Relaxed structures: ZrTiTe4

In ZrTiTe4, one Ti atom in 4 was replaced by Sc or In. All runs used one cell of 24 atoms, in which the atoms and the lattice relaxed.

ZrTiTe4 (P2/m), relaxed in rev-vdW-DF2 (VASP):
{"group": "P2/m", "cell": {"a": 6.574, "b": 3.853, "c": 6.664, "beta": 90.13}, "sites": [["Te", "2m", 0.2633, 0, 0.6566], ["Te", "2n", 0.2733, 0.5, 0.1768], ["Ti", "1f", 0, 0.5, 0.5], ["Zr", "1a", 0, 0, 0]]}

ZrTiTe4 (P2/m), relaxed in LDA (SIESTA):
{"group": "P2/m", "cell": {"a": 6.404, "b": 3.775, "c": 6.523, "beta": 90.19}, "sites": [["Te", "2m", 0.2693, 0, 0.6571], ["Te", "2n", 0.2799, 0.5, 0.1767], ["Ti", "1f", 0, 0.5, 0.5], ["Zr", "1a", 0, 0, 0]]}

Sc substituting for Ti in ZrTiTe4 (P2/m), 1 in 4, relaxed in r2SCAN+D3(BJ) (VASP):
{"group": "C2/m", "cell": {"a": 13.225, "b": 15.714, "c": 9.456, "beta": 134.18}, "sites": [["Sc", "2d", 0, 0.5, 0.5], ["Te", "4i", 0.1971, 0, 0.1647], ["Te", "4i", 0.2064, 0.5, 0.1775], ["Te", "8j", 0.0492, 0.37, 0.3362], ["Te", "8j", 0.0496, 0.1248, 0.3455], ["Te", "8j", 0.2072, 0.2493, 0.178], ["Ti", "2c", 0, 0, 0.5], ["Ti", "4h", 0, 0.25, 0.5], ["Zr", "8j", 0.2491, 0.3751, 0.9986]]}

Sc substituting for Ti in ZrTiTe4 (P2/m), 1 in 4, relaxed in rev-vdW-DF2 (VASP):
{"group": "C2/m", "cell": {"a": 13.155, "b": 15.555, "c": 9.388, "beta": 134.31}, "sites": [["Sc", "2c", 0, 0, 0.5], ["Te", "4i", 0.1945, 0.5, 0.1656], ["Te", "4i", 0.2029, 0, 0.1772], ["Te", "8j", 0.0522, 0.1297, 0.3364], ["Te", "8j", 0.0527, 0.3752, 0.3453], ["Te", "8j", 0.2035, 0.2507, 0.1775], ["Ti", "2d", 0, 0.5, 0.5], ["Ti", "4h", 0, 0.2503, 0.5], ["Zr", "8j", 0.2493, 0.1249, 0.9991]]}

Sc substituting for Ti in ZrTiTe4 (P2/m), 1 in 4, relaxed in LDA (SIESTA):
{"group": "C2/m", "cell": {"a": 12.809, "b": 15.216, "c": 9.164, "beta": 134.17}, "sites": [["Sc", "2c", 0, 0, 0.5], ["Te", "4i", 0.192, 0.5, 0.1667], ["Te", "4i", 0.1992, 0, 0.1769], ["Te", "8j", 0.0551, 0.1293, 0.3368], ["Te", "8j", 0.056, 0.3753, 0.3448], ["Te", "8j", 0.1997, 0.2507, 0.177], ["Ti", "2d", 0, 0.5, 0.5], ["Ti", "4h", 0, 0.2504, 0.5], ["Zr", "8j", 0.2499, 0.1249, 0.0001]]}

In substituting for Ti in ZrTiTe4 (P2/m), 1 in 4, relaxed in r2SCAN+D3(BJ) (VASP):
{"group": "C2/m", "cell": {"a": 13.293, "b": 15.776, "c": 9.487, "beta": 134.17}, "sites": [["In", "2d", 0, 0.5, 0.5], ["Te", "4i", 0.1898, 0, 0.154], ["Te", "4i", 0.2069, 0.5, 0.1765], ["Te", "8j", 0.047, 0.3662, 0.3324], ["Te", "8j", 0.05, 0.1239, 0.346], ["Te", "8j", 0.2088, 0.2492, 0.1795], ["Ti", "2c", 0, 0, 0.5], ["Ti", "4h", 0, 0.2464, 0.5], ["Zr", "8j", 0.2493, 0.3748, 0.9991]]}

In substituting for Ti in ZrTiTe4 (P2/m), 1 in 4, relaxed in rev-vdW-DF2 (VASP):
{"group": "C2/m", "cell": {"a": 13.177, "b": 15.671, "c": 9.418, "beta": 134.11}, "sites": [["In", "2d", 0, 0.5, 0.5], ["Te", "4i", 0.1839, 0, 0.1503], ["Te", "4i", 0.2032, 0.5, 0.1755], ["Te", "8j", 0.049, 0.3646, 0.3311], ["Te", "8j", 0.054, 0.1233, 0.3464], ["Te", "8j", 0.2053, 0.2492, 0.1794], ["Ti", "2c", 0, 0, 0.5], ["Ti", "4h", 0, 0.2446, 0.5], ["Zr", "8j", 0.2497, 0.1255, 0.9996]]}

In substituting for Ti in ZrTiTe4 (P2/m), 1 in 4, relaxed in LDA (SIESTA):
{"group": "C2/m", "cell": {"a": 12.811, "b": 15.351, "c": 9.19, "beta": 133.93}, "sites": [["In", "2c", 0, 0, 0.5], ["Te", "4i", 0.1821, 0.5, 0.1522], ["Te", "4i", 0.1989, 0, 0.1749], ["Te", "8j", 0.052, 0.1353, 0.331], ["Te", "8j", 0.0575, 0.3769, 0.3464], ["Te", "8j", 0.2017, 0.2513, 0.1792], ["Ti", "2d", 0, 0.5, 0.5], ["Ti", "4h", 0, 0.2555, 0.5], ["Zr", "8j", 0.2491, 0.3745, 0.998]]}
